Computed properties of Ti4S2Te3Se3 (Pm)

This crystal was built from Mo2STe3 (Pmn21; itself made from MoTe2 by substitution) by replacing 50% of the Te by Se in an ordered pattern, then replacing Mo by W, then replacing W by Ti.

Method
The geometry is from r2SCAN+rVV10 (our DFT code, 500 eV cutoff) under symmetry constraints. Single-point runs followed with the hybrid HSE06 (our DFT code). Values from rVV10 (our DFT code) follow a separate relaxation.

Computing times, on virtual CPUs of a shared AMD EPYC server
Method | k-points | One run
r2SCAN+rVV10 (our DFT code) | 9×5×2 | 84 s on 2 CPUs
r2SCAN+rVV10 (VASP) | 9×5×2 | not given
rVV10 (our DFT code) | 9×5×2 | 85 s on 1 CPU
r2SCAN (our DFT code) | 9×5×2 | 94 s on 1 CPU
HISS (our DFT code) | 5×3×1 | 2 min on 1 CPU
HSE06 (our DFT code) | 9×5×2 | 3 min on 6 CPUs
One run is the wall time to compute the 12-atom cell from scratch, at fixed geometry with those k-points, plus any analysis of its bands, orbitals and charges, which differs between methods.

Spin-orbit coupling is left out of the properties listed below, though the crystal holds Te. The formation energy's elemental references include the S8 molecule.

Properties
Property | Method and value
Band gap (eV) | r2SCAN+rVV10 gives 0.19, HSE06 gives 0.55, rVV10 gives 0.07
Formation energy (eV/atom) | r2SCAN+rVV10 gives −1.080, rVV10 gives −0.898
Volume per atom (Å³) | r2SCAN+rVV10 gives 23.74, rVV10 gives 24.22

The r2SCAN+rVV10 gap is so narrow that the bands may be crossed or inverted. MN12-L in the program VASP has no result, as it failed a test of convergence.

Structure
data_Ti4S2Te3Se3
_symmetry_space_group_name_H-M 'Pm'
_symmetry_Int_Tables_number 6
_cell_length_a 6.139
_cell_length_b 3.544
_cell_length_c 13.28
_cell_angle_alpha 90
_cell_angle_beta 99.64
_cell_angle_gamma 90
loop_
_atom_site_label
_atom_site_fract_x
_atom_site_fract_y
_atom_site_fract_z
S1 0.4534 0 0.6378
S2 0.4654 0.5 0.1345
Ti1 0.1592 0 0.7372
Ti2 0.8265 0.5 0.2391
Ti3 0.6506 0.5 0.7378
Ti4 0.3473 0 0.2415
Te1 0.0558 0 0.383
Te2 0.0406 0.5 0.8812
Se1 0.9466 0.5 0.6249
Se2 0.9651 0 0.1283
Se3 0.5482 0.5 0.3689
Te3 0.5414 0 0.8858